Relaxed structures: AlGaO3

A uniaxial stress strained AlGaO3 along [0001]. Positive strain is tensile. The atoms and the rest of the lattice relaxed, so that the only stress is the imposed one.

AlGaO3 (R3c), -0.5% uniaxial strain along [0001], relaxed in PBEsol (Quantum ESPRESSO) (doubtful):
{"group": "R3c", "cell": {"a": 4.898, "c": 13.142}, "sites": [["Al", "6a", 0, 0, 0.3507], ["Ga", "6a", 0, 0, 0.141], ["O", "18b", 0.039, 0.3536, 0.4194]]}

AlGaO3 (R3c), -0.5% uniaxial strain along [0001], relaxed in LDA (VASP):
{"group": "R3c", "cell": {"a": 4.856, "c": 13.025}, "sites": [["Al", "6a", 0, 0, 0.3507], ["Ga", "6a", 0, 0, 0.1412], ["O", "18b", 0.0389, 0.3539, 0.4194]]}

AlGaO3 (R3c), +0.5% uniaxial strain along [0001], relaxed in PBEsol (Quantum ESPRESSO) (doubtful):
{"group": "R3c", "cell": {"a": 4.888, "c": 13.274}, "sites": [["Al", "6a", 0, 0, 0.3504], ["Ga", "6a", 0, 0, 0.1416], ["O", "18b", 0.0387, 0.3535, 0.4193]]}

AlGaO3 (R3c), +0.5% uniaxial strain along [0001], relaxed in LDA (VASP):
{"group": "R3c", "cell": {"a": 4.846, "c": 13.156}, "sites": [["Al", "6a", 0, 0, 0.1496], ["Ga", "6a", 0, 0, 0.3582], ["O", "18b", 0.0182, 0.3129, 0.2474]]}

AlGaO3 (R3c), +1% uniaxial strain along [0001], relaxed in PBEsol (Quantum ESPRESSO) (doubtful):
{"group": "R3c", "cell": {"a": 4.883, "c": 13.34}, "sites": [["Al", "6a", 0, 0, 0.3502], ["Ga", "6a", 0, 0, 0.1419], ["O", "18b", 0.0386, 0.3534, 0.4193]]}

AlGaO3 (R3c), +1% uniaxial strain along [0001], relaxed in LDA (VASP):
{"group": "R3c", "cell": {"a": 4.841, "c": 13.221}, "sites": [["Al", "6a", 0, 0, 0.1498], ["Ga", "6a", 0, 0, 0.3579], ["O", "18b", 0.0181, 0.313, 0.2474]]}

AlGaO3 (R3c), +1% uniaxial strain along [0001], other dimensions held, relaxed in PBEsol (Quantum ESPRESSO) (doubtful):
{"group": "R3c", "cell": {"a": 4.893, "c": 13.34}, "sites": [["Al", "6a", 0, 0, 0.3503], ["Ga", "6a", 0, 0, 0.1419], ["O", "18b", 0.0386, 0.3535, 0.4193]]}

AlGaO3 (R3c), +1% uniaxial strain along [0001], other dimensions held, relaxed in LDA (VASP):
{"group": "R3c", "cell": {"a": 4.851, "c": 13.221}, "sites": [["Al", "6a", 0, 0, 0.3503], ["Ga", "6a", 0, 0, 0.142], ["O", "18b", 0.0385, 0.3538, 0.4192]]}
